Relaxed structures: Al2O3

One point defect at a time was put into Al2O3: O vacancy (site 1 of 3); O vacancy (site 2 of 3); O vacancy (site 3 of 3). The perfect cell has 30 atoms. Its lattice was held, and the atoms relaxed.

A neutral O vacancy (site 1 of 3) in Al2O3 (C2/m), 30-atom cell, relaxed in PBE (Quantum ESPRESSO):
29
Lattice="-1.3792 -2.9454 5.5086 -4.5979 -1.4727 -5.5128 5.9771 -4.418 0.0043" pbc="T T T"
O 0.951 -4.445 -4.104
Al -3.16 -2.941 -3.759
O -1.293 -2.941 -3.119
O -3.306 -4.415 -2.382
O 2.684 -5.874 -2.347
Al -1.439 -4.418 -1.767
Al -1.443 -1.481 -1.723
O 0.418 -7.372 -1.408
O 0.416 -4.414 -1.415
Al 1.349 -5.888 -1.118
Al -4.603 -4.417 -1.111
Al 1.359 -2.946 -1.114
O -1.756 -5.885 -0.611
O -1.76 -2.96 -0.589
O 1.754 -5.899 0.612
O -4.196 -4.415 0.616
O 1.766 -2.943 0.608
Al 4.561 -4.425 0.922
Al -1.358 -5.906 1.123
Al -1.353 -2.938 1.143
O -0.417 -4.424 1.435
O -0.421 -1.453 1.417
Al 1.456 -4.416 1.749
Al 1.425 -7.372 1.763
O 3.307 -4.421 2.36
O -2.668 -2.943 2.43
O 1.301 -5.909 3.152
Al 3.174 -5.854 3.726
O -0.96 -4.411 4.109

A neutral O vacancy (site 2 of 3) in Al2O3 (C2/m), 30-atom cell, relaxed in PBE (Quantum ESPRESSO):
29
Lattice="-1.3792 -2.9454 5.5086 -4.5979 -1.4727 -5.5128 5.9771 -4.418 0.0043" pbc="T T T"
O 0.96 -4.419 -4.03
Al -3.161 -2.939 -3.777
O -1.285 -2.968 -3.126
O 2.688 -5.899 -2.385
O -3.326 -4.418 -2.382
Al -1.527 -4.419 -1.771
Al -1.437 -1.475 -1.748
O 0.422 -7.322 -1.417
Al 1.307 -5.754 -1.143
Al -4.652 -4.418 -1.132
Al 1.303 -3.083 -1.14
O -1.707 -5.866 -0.601
O 4.247 -4.413 -0.594
O -1.71 -2.973 -0.611
O 1.759 -5.893 0.6
O -4.219 -4.416 0.591
O 1.747 -2.946 0.604
Al -1.346 -5.892 1.135
Al 4.622 -4.414 1.137
Al -1.346 -2.948 1.125
O -0.41 -4.42 1.415
O -0.422 -1.47 1.419
Al 1.444 -4.427 1.744
Al 1.465 -7.361 1.752
O 3.314 -4.394 2.396
O -2.656 -2.947 2.378
O 1.309 -5.882 3.13
Al 3.16 -5.886 3.768
O -0.956 -4.459 4.083

A neutral O vacancy (site 3 of 3) in Al2O3 (C2/m), 30-atom cell, relaxed in PBE (Quantum ESPRESSO):
29
Lattice="-1.3792 -2.9454 5.5086 -4.5979 -1.4727 -5.5128 5.9771 -4.418 0.0043" pbc="T T T"
O 0.959 -4.406 -4.083
Al -3.157 -2.981 -3.773
O -1.322 -2.925 -3.117
O -3.308 -4.425 -2.381
Al -1.441 -4.433 -1.735
Al -1.466 -1.474 -1.725
O 0.427 -7.343 -1.413
O 0.423 -4.441 -1.425
Al 1.52 -5.889 -1.24
Al -4.627 -4.409 -1.119
Al 1.352 -2.96 -1.137
O -1.795 -5.89 -0.591
O 4.224 -4.409 -0.584
O -1.766 -2.959 -0.589
O 1.775 -5.877 0.573
O -4.249 -4.419 0.636
O 1.763 -2.95 0.594
Al -1.37 -5.883 1.127
Al 4.625 -4.416 1.147
Al -1.374 -2.955 1.142
O -0.422 -4.419 1.429
O -0.425 -1.483 1.429
Al 1.446 -7.31 1.704
Al 1.451 -4.426 1.729
O 3.304 -4.417 2.39
O -2.705 -2.968 2.392
O 1.295 -5.886 3.118
Al 3.158 -5.878 3.782
O -0.97 -4.419 4.101
